Relaxed structures: Zr2TaSe6

In Zr2TaSe6, one Se atom in 24 (next to 2 Ta and 1 Zr) was replaced by As, Br or Sb. All runs used one cell of 36 atoms, in which the atoms and the lattice relaxed.

Zr2TaSe6 (P-1), relaxed in r2SCAN+D3(BJ):
{"group": "P-1", "cell": {"a": 3.669, "b": 7.672, "c": 8.432, "alpha": 105.66, "beta": 102.42, "gamma": 90.16}, "sites": [["Se", "2i", 0.162, 0.0751, 0.3267], ["Se", "2i", 0.1664, 0.5849, 0.3297], ["Se", "2i", 0.4971, 0.2397, 0.9914], ["Ta", "1a", 0, 0, 0], ["Zr", "2i", 0.3343, 0.6678, 0.6689]]}

Zr2TaSe6 (P-1), relaxed in rVV10:
{"group": "P-1", "cell": {"a": 3.711, "b": 7.726, "c": 8.481, "alpha": 105.3, "beta": 102.44, "gamma": 90.22}, "sites": [["Se", "2i", 0.1626, 0.0737, 0.3293], ["Se", "2i", 0.1659, 0.5864, 0.3275], ["Se", "2i", 0.4969, 0.2422, 0.9898], ["Ta", "1a", 0, 0, 0], ["Zr", "2i", 0.3342, 0.6679, 0.6686]]}

As substituting for Se (next to 2 Ta and 1 Zr) in Zr2TaSe6 (P-1), 1 in 24, relaxed in r2SCAN+D3(BJ):
36
Lattice="5.8328 1.8386 7.617 -8.2186 5.513 -0.328 -2.393 -7.3599 7.2951" pbc="T T T"
Zr -6.302 3.669 2.203
Se -3.702 -0.011 2.917
Se -3.704 3.672 2.91
Se -6.897 1.838 4.044
Se 1.32 0 4.373
Zr -4.309 5.511 4.742
Zr -4.34 -1.843 4.755
Zr -4.292 1.824 4.761
Se -1.752 -1.845 5.543
Se -1.741 5.51 5.544
Se -1.749 -5.508 5.564
Se -1.743 1.819 5.564
Se -4.904 -3.681 6.622
Se -4.9 -0.001 6.624
Se -4.88 3.674 6.625
Ta -10.597 -1.815 6.938
Se 3.343 1.843 6.947
Ta -2.374 3.645 7.267
Ta -2.404 -3.581 7.36
Ta -2.399 -0.105 7.357
Se -8.108 -1.848 7.627
Se 0.115 -3.689 7.948
Se 0.119 0 7.949
Se 0.123 3.669 7.949
Se -3.032 -5.521 9.031
Se -3.028 1.837 9.03
Se -3.017 5.516 9.006
As -3.071 -1.842 9.069
Zr -0.468 -5.511 9.829
Zr -0.485 -1.846 9.819
Zr -0.467 1.831 9.824
Se -6.095 -0.01 10.201
Se 2.124 -1.836 10.528
Se -1.071 -3.689 11.672
Se -1.086 0.002 11.67
Zr 1.533 -3.667 12.371

As substituting for Se (next to 2 Ta and 1 Zr) in Zr2TaSe6 (P-1), 1 in 24, relaxed in rVV10:
36
Lattice="5.8833 1.8604 7.6994 -8.2636 5.5754 -0.3509 -2.3897 -7.4453 7.3551" pbc="T T T"
Zr -6.335 3.708 2.204
Se -3.692 -0.013 2.926
Se -3.698 3.714 2.917
Se -6.947 1.857 4.073
Se 1.313 0.001 4.425
Zr -4.351 -1.863 4.793
Zr -4.306 1.843 4.79
Zr -4.329 5.573 4.77
Se -9.988 0.007 5.243
Se -1.727 -1.867 5.576
Se -1.718 1.836 5.593
Se -1.718 5.572 5.57
Se -4.941 -3.726 6.679
Se -4.936 0 6.681
Se -4.915 3.715 6.68
Se 3.354 1.865 7.025
Ta -2.369 3.683 7.319
Ta -2.401 -3.617 7.43
Ta -2.395 -0.111 7.426
Se -8.11 -1.871 7.669
Se 0.161 -3.732 8.011
Se 0.166 0 8.011
Se 0.169 3.711 8.013
Se -3.048 -5.585 9.12
Se -3.042 1.858 9.12
As -3.094 -1.863 9.17
Se 5.232 0.003 9.443
Zr -0.45 -5.572 9.916
Zr -0.452 -1.867 9.908
Zr -0.443 1.85 9.91
Se -6.084 -0.012 10.268
Se 2.186 -1.857 10.617
Se -1.071 -3.728 11.784
Se -1.083 -0.001 11.782
Zr 1.572 -3.709 12.487
Ta -4.754 0.021 14.667

Br substituting for Se (next to 2 Ta and 1 Zr) in Zr2TaSe6 (P-1), 1 in 24, relaxed in r2SCAN+D3(BJ):
36
Lattice="5.8382 1.8412 7.6015 -8.2325 5.4928 -0.3157 -2.4283 -7.363 7.3042" pbc="T T T"
Se -0.652 1.782 1.765
Zr -6.322 3.676 2.199
Se -3.745 -0.011 2.943
Se -3.712 3.662 2.907
Se -6.969 1.826 4.062
Se 1.286 0.001 4.37
Zr -4.411 1.883 4.721
Zr -4.277 -1.832 4.833
Zr -4.348 5.489 4.764
Se -1.75 1.935 5.453
Se -1.81 -1.856 5.711
Se -4.934 3.685 6.642
Se -4.872 -3.731 6.661
Se -4.886 0.037 6.654
Se 3.306 1.809 6.962
Ta -2.385 -4.035 7.214
Ta -2.388 0.321 7.162
Ta -2.424 3.839 7.294
Ta -2.391 7.193 7.3
Se -8.131 -1.893 7.631
Se 0.092 3.678 7.94
Se 0.052 -3.699 7.974
Se 0.043 -0.011 7.968
Br -3.02 -1.859 9.034
Se -3.068 1.87 9.031
Se 5.133 0.009 9.425
Zr -0.485 -5.571 9.821
Zr -0.487 1.856 9.813
Zr -0.403 -1.848 9.913
Se -6.12 -0.044 10.214
Se 2.113 -1.858 10.561
Se -1.102 -3.692 11.67
Se -1.062 -0.01 11.673
Zr 1.467 -3.774 12.395
Se -4.158 -1.862 12.779
Se -4.132 1.703 12.757

Br substituting for Se (next to 2 Ta and 1 Zr) in Zr2TaSe6 (P-1), 1 in 24, relaxed in rVV10:
36
Lattice="5.8964 1.8622 7.6826 -8.2814 5.5546 -0.3443 -2.4229 -7.4509 7.3603" pbc="T T T"
Se -0.672 1.8 1.801
Zr -6.355 3.721 2.188
Se -3.742 -0.012 2.944
Se -3.705 3.702 2.905
Se -7.023 1.847 4.085
Se 1.285 -0.001 4.421
Zr -4.436 1.909 4.742
Zr -4.363 5.55 4.791
Zr -4.277 -1.853 4.868
Se -1.726 1.961 5.468
Se -1.78 -1.882 5.735
Se -4.9 -3.774 6.716
Se -4.915 0.035 6.705
Se -4.969 3.725 6.693
Se 3.318 1.827 7.046
Ta -2.376 0.335 7.209
Ta -2.377 -4.102 7.268
Ta -2.418 3.894 7.348
Ta -2.384 7.275 7.351
Se -8.131 -1.918 7.657
Se 0.092 -3.742 8.036
Se 0.085 -0.019 8.028
Se 0.138 3.717 7.992
Br -3.022 -1.884 9.115
Se -3.079 1.891 9.113
Se 5.167 0.011 9.543
Zr -0.457 -5.644 9.901
Zr -0.457 1.877 9.893
Zr -0.367 -1.872 10.015
Se -6.105 -0.049 10.27
Se 2.178 -1.886 10.648
Se -1.093 -3.742 11.783
Se -1.049 -0.009 11.784
Zr 1.508 -3.832 12.511
Se -4.096 1.712 12.826
Se -4.125 -1.887 12.851

Sb substituting for Se (next to 2 Ta and 1 Zr) in Zr2TaSe6 (P-1), 1 in 24, relaxed in r2SCAN+D3(BJ):
36
Lattice="5.8469 1.8392 7.6219 -8.2657 5.5161 -0.3074 -2.4261 -7.3648 7.3217" pbc="T T T"
Zr -6.372 3.671 2.229
Se -3.73 -0.004 2.925
Se -3.772 3.68 2.941
Se -6.94 1.826 4.066
Se 1.315 0.005 4.38
Zr -4.36 -1.843 4.763
Zr -4.334 1.816 4.777
Zr -4.364 5.511 4.798
Se -10.034 -0.003 5.261
Se -1.77 -1.848 5.559
Se -1.771 1.827 5.564
Se -1.804 5.515 5.592
Se -4.933 -3.674 6.632
Se -4.93 -0.011 6.633
Se -4.919 3.657 6.658
Se 3.35 1.86 6.96
Ta -2.415 -7.285 7.304
Ta -2.413 -3.61 7.346
Ta -2.411 -0.086 7.339
Ta -2.411 3.603 7.298
Se -8.194 -1.851 7.679
Se 0.097 -3.707 7.962
Se 0.102 0.007 7.956
Se 0.086 3.678 7.972
Se -3.05 5.517 9.02
Se -3.063 -5.519 9.07
Se -3.052 1.833 9.066
Sb -3.29 -1.845 9.268
Zr -0.43 -1.848 9.821
Zr -0.482 1.828 9.845
Zr -0.489 -5.512 9.871
Se -6.178 -0.019 10.262
Se 2.146 -1.844 10.552
Se -1.086 -3.673 11.69
Se -1.089 -0.008 11.68
Zr 1.515 -3.661 12.405

Sb substituting for Se (next to 2 Ta and 1 Zr) in Zr2TaSe6 (P-1), 1 in 24, relaxed in rVV10:
36
Lattice="5.9042 1.8605 7.6963 -8.3188 5.5785 -0.3315 -2.4215 -7.447 7.3705" pbc="T T T"
Zr -6.41 3.71 2.229
Se -3.723 -0.003 2.926
Se -3.775 3.724 2.945
Se -6.996 1.844 4.091
Se 1.306 0.006 4.429
Zr -4.376 -1.861 4.792
Zr -4.353 1.834 4.803
Zr -4.398 5.573 4.831
Se -10.064 -0.001 5.254
Se -1.744 -1.868 5.574
Se -1.748 1.846 5.581
Se -1.789 5.578 5.607
Se -4.97 -3.714 6.683
Se -4.966 -0.011 6.685
Se -4.959 3.695 6.711
Se 3.363 1.884 7.038
Ta -2.406 3.647 7.343
Ta -2.407 -7.371 7.354
Ta -2.401 -3.648 7.397
Ta -2.4 -0.086 7.389
Se -8.203 -1.872 7.704
Se 0.149 -3.751 8.008
Se 0.155 0.011 8.002
Se 0.133 3.723 8.022
Se -3.075 -5.578 9.146
Se -3.063 1.852 9.143
Se -3.068 5.579 9.102
Sb -3.304 -1.865 9.353
Zr -0.463 -5.57 9.947
Zr -0.386 -1.866 9.89
Zr -0.455 1.848 9.917
Se -6.175 -0.019 10.316
Se 2.213 -1.865 10.626
Se -1.084 -3.708 11.783
Se -1.084 -0.012 11.775
Zr 1.556 -3.699 12.512
